Triclinic Cd2MgZn3Te6 from first principles

Cd2MgZn3Te6 was modelled from CdZn2Te3 (Cc) by replacing 25% of the Zn by Mg in an ordered pattern.

How was it computed?
The geometry is from r2SCAN (our DFT code, 500 eV cutoff). Single-point runs followed with G0W0@r2SCAN (VASP).

Computing times, on virtual CPUs of a shared AMD EPYC server
Method | k-points | One run
r2SCAN (our DFT code) | 4×4×3 | 3.1 min on 1 CPU
mBJ (VASP) | 4×4×3 | not given
TASK (VASP) | 4×4×3 | not given
HSE06 (our DFT code) | 2×2×2 | 83 s on 1 CPU
DD-PBE0 (VASP) | 2×2×2 | not given
G0W0@r2SCAN (VASP) | 2×2×2 | not given
evGW0@r2SCAN (VASP) | 2×2×1 | not given
One run is the wall time to compute the 12-atom cell from scratch, at fixed geometry with those k-points, plus any analysis of its bands, orbitals and charges, which differs between methods. One run of DD-PBE0 (VASP) leaves out the run for its permittivity.

The G0W0@r2SCAN gap is rough, as its basis and k-mesh aren't fully converged. Spin-orbit coupling is left out of the properties listed below, though the crystal holds Te.

Where are the atoms?
data_Cd2MgZn3Te6
_symmetry_space_group_name_H-M 'P1'
_symmetry_Int_Tables_number 1
_cell_length_a 7.74
_cell_length_b 7.74
_cell_length_c 7.746
_cell_angle_alpha 70.31
_cell_angle_beta 80.29
_cell_angle_gamma 60
loop_
_atom_site_label
_atom_site_fract_x
_atom_site_fract_y
_atom_site_fract_z
Mg1 0.8341 0.5804 0.0025
Zn1 0.1723 0.4133 0.5005
Zn2 0.5025 0.7476 0.5016
Zn3 0.4927 0.253 0.0008
Cd1 0.1709 0.9139 0.0009
Cd2 0.8274 0.086 0.4996
Te1 0.8367 0.4703 0.3837
Te2 0.1766 0.2981 0.8649
Te3 0.5058 0.611 0.8671
Te4 0.4826 0.1264 0.3684
Te5 0.1828 0.773 0.3881
Te6 0.8155 0.9681 0.8861

What does the calculation predict?
Band gap (eV): r2SCAN gives 1.64, G0W0@r2SCAN gives 2.29
Formation energy (eV/atom): r2SCAN gives −0.637
Volume per atom (Å³): r2SCAN gives 31.53
Mean static permittivity: r2SCAN gives 10.1

In r2SCAN the gap is direct; the valence edge is mainly Te p; the conduction edge is mainly Zn s and Te s. The self-consistent evGW0@r2SCAN in the program VASP gives a band gap of 2.34 eV. Local-orbital PBEsol+D3 in the program SIESTA disagrees on the formation energy, giving −0.317 eV/atom. PBEsol in our DFT code disagrees on the formation energy, giving −0.455 eV/atom.

What is known of its stability?
At 0 K, r2SCAN finds no imaginary vibration at the zone centre. Its r2SCAN energy of mixing from CdZn2Te3 and CdMg2Te3 in the Cc structure is +6 meV/atom.